Relaxed structures: Mo2C

Films of Mo2C with (110) faces were cut to different thicknesses. Each has the bulk's composition, and bare surfaces. The in-plane lattice was held at the bulk's, and all atoms relaxed.

The (110) surface of Mo2C (Pbcn), 3.7 Å film, relaxed in r2SCAN:
12
Lattice="5.2107 0 0 0 7.6736 0 0 0 15.7921" pbc="T T F"
Mo 0.418 1.37 6.824
Mo 2.188 5.207 6.824
C 3.714 2.138 7.004
C 4.102 5.975 7.004
Mo 3.085 0.147 7.595
Mo 4.731 3.984 7.595
Mo 2.126 2.784 8.197
Mo 0.48 6.621 8.197
C 1.496 0.793 8.788
C 1.109 4.63 8.788
Mo 4.793 1.56 8.968
Mo 3.023 5.397 8.968

The (110) surface of Mo2C (Pbcn), 3.7 Å film, relaxed in PBEsol:
12
Lattice="5.1756 0 0 0 7.6289 0 0 0 15.7921" pbc="T T F"
Mo 0.43 1.364 6.822
Mo 2.157 5.178 6.822
C 3.7 2.119 7.018
C 4.064 5.933 7.018
Mo 3.062 0.143 7.585
Mo 4.701 3.958 7.585
Mo 2.113 2.771 8.207
Mo 0.475 6.585 8.207
C 1.476 0.795 8.774
C 1.112 4.609 8.774
Mo 4.745 1.55 8.97
Mo 3.018 5.365 8.97

The (110) surface of Mo2C (Pbcn), 7.4 Å film, relaxed in r2SCAN:
24
Lattice="5.2107 0 0 0 7.6736 0 0 0 19.4986" pbc="T T F"
Mo 0.371 1.438 6.693
Mo 2.234 5.275 6.693
C 3.784 2.085 7.148
C 4.032 5.922 7.148
Mo 3.124 0.123 7.567
Mo 4.692 3.959 7.567
Mo 2.23 2.815 8.305
Mo 0.375 6.652 8.305
C 1.308 0.899 8.352
C 1.298 4.735 8.352
Mo 4.794 1.665 9.314
Mo 3.022 5.502 9.314
Mo 2.189 0.36 10.184
Mo 0.417 4.197 10.184
C 3.913 1.126 11.147
C 3.903 4.963 11.147
Mo 2.981 3.047 11.194
Mo 4.835 6.883 11.194
Mo 0.519 1.902 11.932
Mo 2.086 5.739 11.932
C 1.426 3.777 12.351
C 1.179 7.614 12.351
Mo 2.977 0.587 12.805
Mo 4.839 4.424 12.805

The (110) surface of Mo2C (Pbcn), 7.4 Å film, relaxed in PBEsol:
24
Lattice="5.1756 0 0 0 7.6289 0 0 0 19.4986" pbc="T T F"
Mo 0.375 1.413 6.701
Mo 2.213 5.228 6.701
C 3.761 2.07 7.164
C 4.003 5.884 7.164
Mo 3.099 0.118 7.574
Mo 4.665 3.932 7.574
Mo 2.21 2.794 8.32
Mo 0.378 6.608 8.32
C 1.299 0.885 8.364
C 1.289 4.7 8.364
Mo 4.757 1.649 9.307
Mo 3.007 5.463 9.307
Mo 2.169 0.364 10.192
Mo 0.419 4.179 10.192
C 3.887 1.128 11.135
C 3.877 4.942 11.135
Mo 2.966 3.034 11.178
Mo 4.798 6.849 11.178
Mo 0.511 1.896 11.924
Mo 2.077 5.71 11.924
C 1.415 3.758 12.335
C 1.173 7.572 12.335
Mo 2.963 0.6 12.798
Mo 4.801 4.415 12.798

The (110) surface of Mo2C (Pbcn), 11.1 Å film, relaxed in r2SCAN:
36
Lattice="5.2107 0 0 0 7.6736 0 0 0 23.2051" pbc="T T F"
Mo 0.386 1.437 6.697
Mo 2.219 5.274 6.697
C 3.792 2.106 7.137
C 4.024 5.943 7.137
Mo 3.122 0.141 7.553
Mo 4.694 3.978 7.553
Mo 2.225 2.829 8.303
Mo 0.381 6.666 8.303
C 1.305 0.914 8.362
C 1.3 4.751 8.362
Mo 4.774 1.69 9.296
Mo 3.043 5.527 9.296
Mo 2.211 0.394 10.185
Mo 0.394 4.231 10.185
C 3.897 1.135 11.141
Mo 3.023 3.071 11.142
C 3.919 4.972 11.141
Mo 4.793 6.908 11.142
Mo 0.418 1.885 12.063
C 1.292 3.821 12.064
Mo 2.188 5.721 12.063
C 1.313 7.658 12.064
Mo 2.999 0.725 13.02
Mo 4.817 4.562 13.02
Mo 2.168 3.266 13.909
Mo 0.437 7.103 13.909
C 3.905 0.205 14.843
C 3.911 4.042 14.843
Mo 4.83 2.127 14.902
Mo 2.986 5.964 14.902
Mo 2.088 0.978 15.652
Mo 0.517 4.815 15.652
C 1.187 2.85 16.068
C 1.418 6.686 16.068
Mo 2.991 3.519 16.508
Mo 4.825 7.356 16.508

The (110) surface of Mo2C (Pbcn), 11.1 Å film, relaxed in PBEsol:
36
Lattice="5.1756 0 0 0 7.6289 0 0 0 23.2051" pbc="T T F"
Mo 0.386 1.405 6.712
Mo 2.202 5.22 6.712
C 3.767 2.082 7.163
C 3.997 5.896 7.163
Mo 3.094 0.128 7.566
Mo 4.669 3.942 7.566
Mo 2.207 2.797 8.329
Mo 0.381 6.611 8.329
C 1.295 0.893 8.38
C 1.292 4.707 8.38
Mo 4.739 1.665 9.302
Mo 3.025 5.479 9.302
Mo 2.193 0.39 10.197
Mo 0.395 4.204 10.197
C 3.873 1.13 11.142
Mo 3.005 3.05 11.146
C 3.89 4.945 11.142
Mo 4.758 6.865 11.146
Mo 0.417 1.877 12.059
C 1.285 3.797 12.063
Mo 2.17 5.691 12.059
C 1.302 7.611 12.063
Mo 2.983 0.723 13.008
Mo 4.781 4.538 13.008
Mo 2.151 3.262 13.903
Mo 0.437 7.077 13.903
C 3.88 0.22 14.825
C 3.883 4.034 14.825
Mo 4.794 2.13 14.876
Mo 2.969 5.945 14.876
Mo 2.082 0.985 15.639
Mo 0.506 4.799 15.639
C 1.179 2.845 16.042
C 1.409 6.66 16.042
Mo 2.973 3.522 16.493
Mo 4.79 7.336 16.493
